Crystal record: NaScPb2O6 (R3)

The starting structure is a calculated one from the Alexandria database (agm004951490).

Method
We optimised the atoms and lattice with plane-wave PBEsol in VASP, keeping the symmetry. For comparison we relaxed it with the hybrid HSE06 (VASP) and the machine-learned potential SevenNet-l3i5+D3(BJ).

Computing times, on virtual CPUs of a shared AMD EPYC server
Method | k-points | One run
PBEsol (VASP) | 5×5×5 | not given
r2SCAN (GPAW) | 5×5×5 | 6.3 min on 8 CPUs
TASK (VASP) | 5×5×5 | not given
DD-r2SCANH (VASP) | 3×3×3 | not given
HSE06 (VASP) | 3×3×3 | not given
SevenNet-l3i5+D3(BJ) | n/a | 1 s on 1 CPU
One run is the wall time to compute the 10-atom cell from scratch, at fixed geometry with those k-points, plus any analysis of its bands, orbitals and charges, which differs between methods. One run of DD-r2SCANH (VASP) leaves out the run for its permittivity. Semilocal runs correct the energies, forces and stresses of HSE06 (VASP) for a coarse k-mesh, and a single run's time leaves them out.

Spin-orbit coupling is left out of the properties listed below, though the crystal holds Pb. The HSE06 k-mesh is coarse, which can put its gap about 0.05 eV off.

Structure
The crystal is trigonal (R3). Its primitive cell in fractional coordinates:
a, b, c = 5.884, 5.884, 5.884 Å; α, β, γ = 56.81°, 56.81°, 56.81°
O 0.1943 0.569 0.876
O 0.569 0.876 0.1943
O 0.876 0.1943 0.569
O 0.4136 0.0982 0.6519
O 0.0982 0.6519 0.4136
O 0.6519 0.4136 0.0982
Na 0.0001 0.0001 0.0001
Sc 0.4892 0.4892 0.4892
Pb 0.7808 0.7808 0.7808
Pb 0.2778 0.2778 0.2778

Properties
Band gap (eV): PBEsol gives 1.00, HSE06 gives 2.08
Formation energy (eV/atom): PBEsol gives −1.724, HSE06 gives −1.676, SevenNet-l3i5+D3(BJ) gives −1.720
Volume per atom (Å³): PBEsol gives 13.34, HSE06 gives 13.20, SevenNet-l3i5+D3(BJ) gives 13.44
Bulk modulus (GPa): PBEsol gives 111, SevenNet-l3i5+D3(BJ) gives 105
Harmonic-mean electron mass (m_e): PBEsol gives 0.406, HSE06 gives 0.368

In PBEsol the gap is indirect; the valence edge is mainly O p; the conduction edge is mainly O p and Pb s.

Stability
At 0 K, PBEsol finds no imaginary vibration at the zone centre.